Computed properties of InGa3N3Sb (P3m1)

This crystal was derived from InGa3N3As (P3m1; itself made from GaN by substitution) by replacing As by Sb.

How was it computed?
We optimised the atoms and lattice with plane-wave rev-vdW-DF2 in VASP, keeping the symmetry.

Computing times, on virtual CPUs of a shared server
Method | k-points | One run
rev-vdW-DF2 (VASP) | 15×15×3 | 2.4 min on 8 CPUs
r2SCAN (VASP) | 15×15×3 | 6.1 min on 6 CPUs
One run is the wall time to compute the 8-atom cell from scratch, at fixed geometry with those k-points, plus any analysis of its bands, orbitals and charges, which differs between methods.

A machine-learned potential finds that this structure, once disturbed, distorts and gains at least 11 meV per atom. The density of states is a broadened average over interpolated bands, and can be 20% or more from the value at the Fermi level itself. The orbitals' densities at the program's own Fermi level add up to more than the rev-vdW-DF2 density of states. Two such values in three are over 10% too low, and some by half.

Where are the atoms?
data_InGa3N3Sb
_symmetry_space_group_name_H-M 'P3m1'
_symmetry_Int_Tables_number 156
_cell_length_a 3.203
_cell_length_b 3.203
_cell_length_c 14.404
_cell_angle_alpha 90
_cell_angle_beta 90
_cell_angle_gamma 120
loop_
_atom_site_label
_atom_site_fract_x
_atom_site_fract_y
_atom_site_fract_z
N1 0.3333 0.6667 0.4422
N2 0 0 0.2617
N3 0 0 0.623
Ga1 0.3333 0.6667 0.3048
Ga2 0 0 0.4858
Ga3 0.3333 0.6667 0.6687
Sb1 0.3333 0.6667 0.8582
In1 0 0 0.1055

What does the calculation predict?
Property | rev-vdW-DF2
Formation energy (eV/atom) | −0.337
Volume per atom (Å³) | 16.00
Density of states at E_F (states/eV per atom) | 0.13

It has no band gap in rev-vdW-DF2.